Relaxed structures: In5As3Sb2

Films of In5As3Sb2 with (100) faces were cut to different thicknesses. Each has the bulk's composition, and bare surfaces. Indices refer to the conventional cell of the ordered crystal (I-4m2). On the cubic axes of the simpler crystal in which As and Sb aren't told apart, (100) is of the type {110}. The in-plane lattice was held at the bulk's, and all atoms relaxed.

The (100) surface of In5As3Sb2 (I-4m2), 4.4 Å film, relaxed in r2SCAN (VASP):
20
Lattice="4.4562 0 0 0 31.3325 0 0 0 15.2204" pbc="T T F"
Sb 2.228 6.085 5.918
Sb 2.228 24.715 5.934
As 2.228 18.681 6.323
As 2.228 12.195 6.453
As 2.228 31.141 6.463
In 0 4.893 7.119
In 0 17.566 7.235
In 0 23.641 7.248
In 0 30.047 7.383
In 0 11.199 7.499
In 2.228 26.865 7.721
In 2.228 14.38 7.838
In 2.228 1.9 7.986
In 2.228 7.975 7.972
In 2.228 20.559 8.102
As 0 15.474 8.757
As 0 27.861 8.767
As 0 3.014 8.898
Sb 0 9.049 9.286
Sb 0 21.751 9.303

The (100) surface of In5As3Sb2 (I-4m2), 6.7 Å film, relaxed in r2SCAN (VASP):
30
Lattice="4.4562 0 0 0 31.3325 0 0 0 17.4407" pbc="T T F"
Sb 2.228 6.153 6.13
Sb 2.228 25.302 6.121
As 2.228 0.016 6.311
As 2.228 12.71 6.309
As 2.228 18.677 6.315
In 0 4.679 6.917
In 0 11.393 6.883
In 0 17.381 6.926
In 0 23.804 6.865
In 0 30.056 6.928
In 2.228 1.216 8.72
As 0 2.749 8.72
In 2.228 7.433 8.72
Sb 0 9.214 8.72
In 2.228 13.9 8.72
As 0 15.428 8.72
In 2.228 19.887 8.72
Sb 0 21.661 8.72
In 2.228 26.559 8.72
As 0 28.1 8.72
In 0 4.679 10.524
In 0 17.381 10.515
In 0 30.056 10.513
In 0 11.393 10.557
In 0 23.804 10.576
As 2.228 0.016 11.13
As 2.228 12.71 11.132
As 2.228 18.677 11.126
Sb 2.228 6.153 11.311
Sb 2.228 25.302 11.32

The (100) surface of In5As3Sb2 (I-4m2), 8.9 Å film, relaxed in r2SCAN (VASP):
40
Lattice="4.4562 0 0 0 31.3325 0 0 0 19.6611" pbc="T T F"
Sb 2.228 6.069 6.062
Sb 2.228 25.308 6.08
As 2.228 12.773 6.243
As 2.228 18.63 6.258
As 2.228 0.015 6.37
In 0 11.507 6.921
In 0 17.42 7.032
In 0 23.882 6.972
In 0 4.738 7.093
In 0 30.125 7.134
In 2.228 7.613 8.452
In 2.228 20.021 8.517
In 2.228 14.007 8.593
In 2.228 26.648 8.596
In 2.228 1.365 8.655
Sb 0 9.33 8.697
As 0 15.487 8.796
Sb 0 21.734 8.772
As 0 28.139 8.848
As 0 2.849 8.896
As 2.228 12.473 10.813
As 2.228 18.515 10.765
Sb 2.228 6.068 10.889
As 2.228 31.153 10.865
In 0 17.031 11.006
Sb 2.228 24.997 10.964
In 0 4.355 11.145
In 0 10.982 11.065
In 0 29.674 11.068
In 0 23.279 11.209
In 2.228 14.458 12.527
In 2.228 1.753 12.629
In 2.228 20.404 12.568
In 2.228 8.215 12.689
In 2.228 27.173 12.74
As 0 15.681 13.291
As 0 2.964 13.403
As 0 28.439 13.418
Sb 0 9.641 13.582
Sb 0 21.735 13.599
